Relaxed structures: Hg2SnGeP4

In Hg2SnGeP4, a fraction x of the P atoms was replaced by As. Every composition used one cell of 8 atoms with 4 of these sites, and the atoms and the lattice relaxed.

Hg2SnGeP4 (I-4), relaxed in r2SCAN+rVV10 (our DFT code):
{"group": "I-4", "cell": {"a": 5.795, "c": 11.243}, "sites": [["Ge", "2c", 0, 0.5, 0.25], ["Hg", "2a", 0, 0, 0], ["Hg", "2d", 0, 0.5, 0.75], ["P", "8g", 0.2322, 0.2649, 0.369], ["Sn", "2b", 0, 0, 0.5]]}

Hg2SnGeP4 (I-4), relaxed in MS-B86bl (VASP):
{"group": "I-4", "cell": {"a": 5.83, "c": 11.374}, "sites": [["Ge", "2c", 0, 0.5, 0.25], ["Hg", "2a", 0, 0, 0], ["Hg", "2d", 0, 0.5, 0.75], ["P", "8g", 0.233, 0.265, 0.369], ["Sn", "2b", 0, 0, 0.5]]}

Hg2SnGeP4 (I-4), relaxed in B1WC (VASP):
{"group": "I-4", "cell": {"a": 5.759, "c": 11.212}, "sites": [["Ge", "2c", 0, 0.5, 0.25], ["Hg", "2a", 0, 0, 0], ["Hg", "2d", 0, 0.5, 0.75], ["P", "8g", 0.2326, 0.2644, 0.3692], ["Sn", "2b", 0, 0, 0.5]]}

Hg2SnGeAsP3 (P1), relaxed in HSE06 (VASP):
8
Lattice="-2.9135 2.9294 5.6918 2.9524 -2.9167 5.7054 2.9185 2.9217 -5.6853" pbc="T T T"
P 1.587 1.41 -1.486
P 1.392 4.285 1.503
Hg 2.875 -0.028 2.896
Ge 0.032 2.966 2.876
P 1.355 1.572 4.225
Hg -2.847 2.877 5.627
Sn -0.001 0.031 5.693
As 1.584 -1.373 7.192

Hg2SnGeAs2P2 (C2), relaxed in r2SCAN+rVV10 (our DFT code):
{"group": "C2", "cell": {"a": 8.322, "b": 11.489, "c": 5.874, "beta": 134.56}, "sites": [["As", "4c", 0.2333, 0.8688, 0.9749], ["Ge", "2b", 0, 0.7472, 0.5], ["Hg", "2a", 0, 0.0139, 0], ["Hg", "2b", 0, 0.2409, 0.5], ["P", "4c", 0.227, 0.6302, 0.4897], ["Sn", "2a", 0, 0.5, 0]]}

Hg2SnGeAs2P2 (C2), relaxed in MS-B86bl (VASP):
{"group": "C2", "cell": {"a": 8.381, "b": 11.634, "c": 5.913, "beta": 134.66}, "sites": [["As", "4c", 0.2321, 0.8689, 0.9741], ["Ge", "2b", 0, 0.7444, 0.5], ["Hg", "2a", 0, 0.0118, 0], ["Hg", "2b", 0, 0.2457, 0.5], ["P", "4c", 0.2299, 0.6301, 0.4917], ["Sn", "2a", 0, 0.5001, 0]]}

Hg2SnGeAs2P2 (C2), relaxed in B1WC (VASP):
{"group": "C2", "cell": {"a": 8.277, "b": 11.455, "c": 5.844, "beta": 134.6}, "sites": [["As", "4c", 0.2342, 0.869, 0.9756], ["Ge", "2b", 0, 0.7469, 0.5], ["Hg", "2a", 0, 0.0123, 0], ["Hg", "2b", 0, 0.2417, 0.5], ["P", "4c", 0.2283, 0.6301, 0.4908], ["Sn", "2a", 0, 0.5007, 0]]}

Hg2SnGeAs2P2 (C2), relaxed in HSE06 (VASP):
{"group": "C2", "cell": {"a": 8.355, "b": 11.542, "c": 5.889, "beta": 134.7}, "sites": [["As", "4c", 0.2329, 0.869, 0.9713], ["Ge", "2b", 0, 0.7453, 0.5], ["Hg", "2a", 0, 0.0128, 0], ["Hg", "2b", 0, 0.2441, 0.5], ["P", "4c", 0.2264, 0.63, 0.4879], ["Sn", "2a", 0, 0.5, 0]]}

Hg2SnGeAs2P2 (C2), relaxed in LDA (CP2K):
{"group": "C2", "cell": {"a": 8.229, "b": 11.421, "c": 5.808, "beta": 134.56}, "sites": [["As", "4c", 0.2343, 0.8692, 0.9777], ["Ge", "2b", 0, 0.7473, 0.5], ["Hg", "2a", 0, 0.0131, 0], ["Hg", "2b", 0, 0.2412, 0.5], ["P", "4c", 0.2286, 0.63, 0.4906], ["Sn", "2a", 0, 0.4999, 0]]}

Hg2SnGeAs3P (P1), relaxed in HSE06 (VASP):
8
Lattice="-2.9699 3.0068 5.8067 3.0157 -3.0008 5.8271 2.9626 2.9935 -5.8037" pbc="T T T"
As 1.565 1.44 -1.522
P 1.42 4.365 1.526
Hg 2.919 -0.039 2.878
Ge 0.027 3.039 2.889
As 1.426 1.617 4.313
Sn 0.005 0.029 5.824
Hg -2.889 2.956 5.872
As 1.605 -1.399 7.335

Hg2SnGeAs4 (I-4), relaxed in r2SCAN+rVV10 (our DFT code):
{"group": "I-4", "cell": {"a": 6.029, "c": 11.68}, "sites": [["As", "8g", 0.235, 0.2639, 0.3694], ["Ge", "2c", 0, 0.5, 0.25], ["Hg", "2a", 0, 0, 0], ["Hg", "2d", 0, 0.5, 0.75], ["Sn", "2b", 0, 0, 0.5]]}

Hg2SnGeAs4 (I-4), relaxed in MS-B86bl (VASP):
{"group": "I-4", "cell": {"a": 6.068, "c": 11.825}, "sites": [["As", "8g", 0.2363, 0.738, 0.1305], ["Ge", "2c", 0, 0.5, 0.25], ["Hg", "2a", 0, 0, 0], ["Hg", "2d", 0, 0.5, 0.75], ["Sn", "2b", 0, 0, 0.5]]}

Hg2SnGeAs4 (I-4), relaxed in B1WC (VASP):
{"group": "I-4", "cell": {"a": 5.994, "c": 11.653}, "sites": [["As", "8g", 0.2358, 0.2634, 0.3696], ["Ge", "2c", 0, 0.5, 0.25], ["Hg", "2a", 0, 0, 0], ["Hg", "2d", 0, 0.5, 0.75], ["Sn", "2b", 0, 0, 0.5]]}

Hg2SnGeAs4 (I-4), relaxed in LDA (CP2K):
{"group": "I-4", "cell": {"a": 5.969, "c": 11.62}, "sites": [["As", "8g", 0.2366, 0.2629, 0.3697], ["Ge", "2c", 0, 0.5, 0.25], ["Hg", "2a", 0, 0, 0], ["Hg", "2d", 0, 0.5, 0.75], ["Sn", "2b", 0, 0, 0.5]]}
